Pd3In (Pmm2)

Pd3In was derived from Pd3Ag (Pmm2) by replacing Ag by In.

Method
We optimised the atoms and lattice with plane-wave PBEsol in our DFT code, keeping the symmetry. For comparison we relaxed it with the machine-learned potential PET-OMAD-S.

Computing times, on virtual CPUs of a shared Intel Xeon server
Method | k-points | One run
PBEsol (our DFT code) | 14×8×8 | 98 s on 1 CPU
MS-PBEl (VASP) | 14×8×8 | not given
PET-OMAD-S | n/a | under 1 s on 1 CPU
PBEsol+DMFT (w2dynamics) | 16×10×10 | not given
One run is the wall time to compute the 4-atom cell from scratch, at fixed geometry with those k-points, plus any analysis of its bands, orbitals and charges, which differs between methods. DMFT's k-points and times are for primitive cells, which can have fewer atoms, and one run covers its bands and all the iterations of its loop.

The plasma energy is the unscreened one, from the bands' slopes on the Fermi surface, which was sampled on a fine grid of its own, and not on the k-mesh. It is not the plasmon's energy, which is shifted by transitions between bands. Among metals that have been measured, Drude fits to optical data mostly come within 10% of such values for simple and noble metals. They are up to about 40% lower for transition metals and their compounds, and lower still for strongly correlated ones. The mean over directions is a root mean square. The resistivity is only the part that phonons cause in a perfect, ordered crystal, by the Boltzmann equation with harmonic phonons and no thermal expansion. In tests, half of 74 compounds measured 1.1 to 2 times r2SCAN's value, or 1.2 to 2.1 times PBEsol's, in part from their defects. A quarter measured more, carbides often several times as much, and a few about a third less than was computed. The mean over directions is the inverse of the mean conductivity, and is near a polycrystal's value.

Structure
data_Pd3In
_symmetry_space_group_name_H-M 'Pmm2'
_symmetry_Int_Tables_number 25
_cell_length_a 3.059
_cell_length_b 4.489
_cell_length_c 4.588
_cell_angle_alpha 90
_cell_angle_beta 90
_cell_angle_gamma 90
loop_
_atom_site_label
_atom_site_fract_x
_atom_site_fract_y
_atom_site_fract_z
Pd1 0 0 0.9722
Pd2 0 0.5 0.3547
Pd3 0.5 0 0.4629
In1 0.5 0.5 0.8526

Stability
At 0 K, PBEsol finds no imaginary vibration in a supercell of 180 atoms.

Properties
Method | Formation energy (eV/atom) | Volume per atom (Å³) | Resistivity from phonons at 300 K (mean over directions), in μΩ cm | Drude plasma energy (mean over directions), in eV
PBEsol | −0.372 | 15.75 | 12.7 | 4.17
PET-OMAD-S | −0.373 | 15.73 | n/a | n/a

It has no band gap in PBEsol, and the states at the Fermi level are mainly Pd d. r2SCAN in our DFT code has no result, as its relaxation didn't settle in 14 steps. The hybrid HSE06 in our DFT code has no result, as it relaxes the crystal to another structure. Dynamical mean-field theory (PBEsol+DMFT in w2dynamics; U = 5.1 eV and J = 0.7 eV on Pd d) describes the paramagnet at 600 K. Such results depend on U and J. The paramagnet is a Fermi liquid. It has a mass enhancement of 1.0 and no large unscreened d moment.